Relaxed structures: BiFeO3

One point defect at a time was put into BiFeO3: O vacancy; Fe vacancy; Bi vacancy. The perfect cell has 40 atoms. Its lattice was held, and the atoms relaxed.

A neutral O vacancy in BiFeO3 (R3c), 40-atom cell, spin-polarized, relaxed in r2SCAN:
39
Lattice="0 6.4393 4.6223 -5.5766 -3.2197 4.6223 5.5766 -3.2197 4.6223" pbc="T T T"
Bi 0.003 3.227 2.36
O 0.365 -1.699 2.977
O -1.684 0.497 2.958
O 1.297 1.136 3
Fe -0.038 -0.004 3.863
Bi -5.55 -3.228 4.644
Bi 0.022 -3.214 4.628
Bi 2.776 1.623 4.621
O -3.133 -3.309 5.283
O -1.139 -1.071 5.281
O 4.511 -1.096 5.34
O -4.064 -0.471 5.302
O 1.483 -0.507 5.332
O -0.317 1.507 5.309
O 1.656 3.742 5.299
O -1.262 4.436 5.267
O 2.338 -3.295 5.378
Fe -2.762 -1.617 6.171
Fe 2.824 -1.588 6.167
Fe -0.027 3.221 6.161
Bi -0.034 0.07 6.908
Bi -2.793 4.797 6.928
Bi 2.776 4.823 6.928
O 3.22 -0.026 7.518
O 0.417 -4.864 7.576
O -1.6 -2.658 7.598
O -2.422 -0.089 7.614
O 1.149 2.137 7.615
O -4.433 2.169 7.613
O -1.474 2.741 7.578
O 4.074 2.831 7.636
Fe -0.05 -3.274 8.54
Fe -2.769 1.623 8.471
Fe 2.81 1.588 8.474
Bi 2.517 -1.69 9.093
O -0.329 -1.701 9.938
O 1.656 0.519 9.883
O -1.287 1.156 9.916
Fe 0.004 0.02 10.802

A neutral O vacancy in BiFeO3 (R3c), 40-atom cell, spin-polarized, relaxed in PBEsol:
39
Lattice="0 6.4014 4.5495 -5.5438 -3.2007 4.5495 5.5438 -3.2007 4.5495" pbc="T T T"
Bi 0.02 -0.013 0.059
Bi -2.774 -1.614 2.311
Bi 2.748 -1.613 2.323
Bi 0.04 3.211 2.38
O 0.395 -1.684 2.914
O -1.69 0.477 2.909
O 1.266 1.178 2.961
Fe -0.027 -0.006 3.796
Bi 0.014 -3.202 4.604
Bi 2.781 1.617 4.612
O -3.168 -3.294 5.198
O -1.102 -1.127 5.188
O -4.025 -0.445 5.217
O 1.51 -0.449 5.232
O -0.438 1.477 5.23
O 1.649 3.68 5.193
O -1.246 4.417 5.163
O 2.321 -3.238 5.271
O 4.501 -1.101 5.253
Fe -0.037 3.184 6.048
Fe -2.741 -1.619 6.065
Fe 2.817 -1.56 6.051
Bi -0.034 0.04 6.864
O 3.22 -0.049 7.393
O 0.431 -4.815 7.452
O -1.61 -2.685 7.473
O -2.363 -0.083 7.476
O -4.414 2.143 7.468
O 1.116 2.078 7.462
O -1.494 2.775 7.46
O 4.028 2.819 7.481
Fe -2.752 1.617 8.325
Fe 2.788 1.575 8.314
Fe -0.049 -3.252 8.401
Bi 2.55 -1.66 9.016
O -0.333 -1.684 9.733
O 1.654 0.513 9.707
O -1.268 1.18 9.742
Fe 0.006 0.024 10.606

A neutral Fe vacancy in BiFeO3 (R3c), 40-atom cell, spin-polarized, relaxed in r2SCAN:
{"group": "R3", "cell": {"a": 11.153, "c": 13.867}, "sites": [["Bi", "3a", 0, 0, 0.0153], ["Bi", "3a", 0, 0, 0.4953], ["Bi", "9b", 0.0033, 0.4958, 0.9965], ["Bi", "9b", 0.167, 0.3436, 0.8355], ["Fe", "3a", 0, 0, 0.7194], ["Fe", "9b", 0.1602, 0.8244, 0.052], ["Fe", "9b", 0.1652, 0.8286, 0.5531], ["O", "9b", 0.0026, 0.2199, 0.4505], ["O", "9b", 0.005, 0.2847, 0.9522], ["O", "9b", 0.0107, 0.7955, 0.9501], ["O", "9b", 0.0139, 0.717, 0.4499], ["O", "9b", 0.0412, 0.8831, 0.6135], ["O", "9b", 0.0698, 0.1801, 0.1198], ["O", "9b", 0.176, 0.0471, 0.7813], ["O", "9b", 0.1936, 0.1308, 0.2999]]}

A neutral Fe vacancy in BiFeO3 (R3c), 40-atom cell, spin-polarized, relaxed in PBEsol:
{"group": "R3", "cell": {"a": 11.088, "c": 13.648}, "sites": [["Bi", "3a", 0, 0, 0.0133], ["Bi", "3a", 0, 0, 0.4903], ["Bi", "9b", 0.0034, 0.4968, 0.9924], ["Bi", "9b", 0.1665, 0.344, 0.8323], ["Fe", "3a", 0, 0, 0.7198], ["Fe", "9b", 0.1602, 0.8245, 0.0532], ["Fe", "9b", 0.1651, 0.8282, 0.5531], ["O", "9b", 0.0039, 0.2181, 0.4517], ["O", "9b", 0.0041, 0.285, 0.9535], ["O", "9b", 0.0095, 0.7978, 0.9512], ["O", "9b", 0.0139, 0.7133, 0.4506], ["O", "9b", 0.0384, 0.8798, 0.6136], ["O", "9b", 0.0681, 0.1812, 0.1229], ["O", "9b", 0.1752, 0.0448, 0.7818], ["O", "9b", 0.193, 0.1329, 0.3003]]}

A neutral Bi vacancy in BiFeO3 (R3c), 40-atom cell, spin-polarized, relaxed in r2SCAN:
{"group": "R3", "cell": {"a": 11.153, "c": 13.867}, "sites": [["Bi", "3a", 0, 0, 0.005], ["Bi", "9b", 0.0066, 0.4947, 0.5018], ["Bi", "9b", 0.1609, 0.3334, 0.3339], ["Fe", "3a", 0, 0, 0.2279], ["Fe", "3a", 0, 0, 0.6959], ["Fe", "9b", 0.0191, 0.5156, 0.2228], ["Fe", "9b", 0.167, 0.8266, 0.0612], ["O", "9b", 0.0067, 0.7816, 0.9461], ["O", "9b", 0.0132, 0.2511, 0.4568], ["O", "9b", 0.019, 0.7278, 0.4517], ["O", "9b", 0.0312, 0.8779, 0.6235], ["O", "9b", 0.0647, 0.161, 0.121], ["O", "9b", 0.0672, 0.3952, 0.6183], ["O", "9b", 0.1546, 0.04, 0.7693], ["O", "9b", 0.1798, 0.1035, 0.2904]]}

A neutral Bi vacancy in BiFeO3 (R3c), 40-atom cell, spin-polarized, relaxed in PBEsol:
{"group": "R3", "cell": {"a": 11.088, "c": 13.648}, "sites": [["Bi", "3a", 0, 0, 0.0037], ["Bi", "9b", 0.0019, 0.4897, 0.9964], ["Bi", "9b", 0.0082, 0.4932, 0.4983], ["Fe", "3a", 0, 0, 0.2325], ["Fe", "3a", 0, 0, 0.6906], ["Fe", "9b", 0.0187, 0.5179, 0.2219], ["Fe", "9b", 0.1644, 0.8227, 0.0636], ["O", "9b", 0.007, 0.7856, 0.9476], ["O", "9b", 0.0118, 0.2494, 0.4582], ["O", "9b", 0.0204, 0.7247, 0.4536], ["O", "9b", 0.026, 0.8738, 0.6197], ["O", "9b", 0.0634, 0.1632, 0.1235], ["O", "9b", 0.0656, 0.3874, 0.6196], ["O", "9b", 0.1554, 0.0367, 0.7677], ["O", "9b", 0.18, 0.1042, 0.294]]}
